Relaxed structures: ScInAl2O6

In ScInAl2O6, every O atom was replaced by S or Se. Each began in the structure of ScInAl2O6, and the atoms and the lattice relaxed within its symmetry.

ScInAl2O6 (R3), relaxed in PBEsol (VASP):
{"group": "R3", "cell": {"a": 5.127, "c": 13.585}, "sites": [["Al", "3a", 0, 0, 0.1469], ["Al", "3a", 0, 0, 0.3527], ["In", "3a", 0, 0, 0.8604], ["O", "9b", 0.0035, 0.3352, 0.7481], ["O", "9b", 0.0164, 0.733, 0.2496], ["Sc", "3a", 0, 0, 0.647]]}
